Relaxed structures: ReSTe

In ReSTe, every Re atom was replaced by Hf, Ta or W. Each began in the structure of ReSTe, and the atoms and the lattice relaxed within its symmetry.

ReSTe (P-6m2), spin-polarized, unstable to distortion according to a learned potential, relaxed in PBE+D3(BJ) (GPAW):
{"group": "P-6m2", "cell": {"a": 3.293, "c": 12.708}, "sites": [["Re", "1d", "1/3", "2/3", 0.5], ["Re", "1e", "2/3", "1/3", 0], ["S", "2i", "2/3", "1/3", 0.385], ["Te", "2h", "1/3", "2/3", 0.1516]]}

HfSTe (P-6m2), relaxed in PBE+D3(BJ) (GPAW):
{"group": "P-6m2", "cell": {"a": 3.616, "c": 13.005}, "sites": [["Hf", "1d", "1/3", "2/3", 0.5], ["Hf", "1e", "2/3", "1/3", 0], ["S", "2i", "2/3", "1/3", 0.3816], ["Te", "2h", "1/3", "2/3", 0.1502]]}

WSTe (P-6m2), held on the lattice of ReSTe, relaxed in PBE+D3(BJ) (GPAW):
{"group": "P-6m2", "cell": {"a": 3.293, "c": 12.711}, "sites": [["S", "2i", "2/3", "1/3", 0.3801], ["Te", "2h", "1/3", "2/3", 0.1498], ["W", "1d", "1/3", "2/3", 0.5], ["W", "1e", "2/3", "1/3", 0]]}
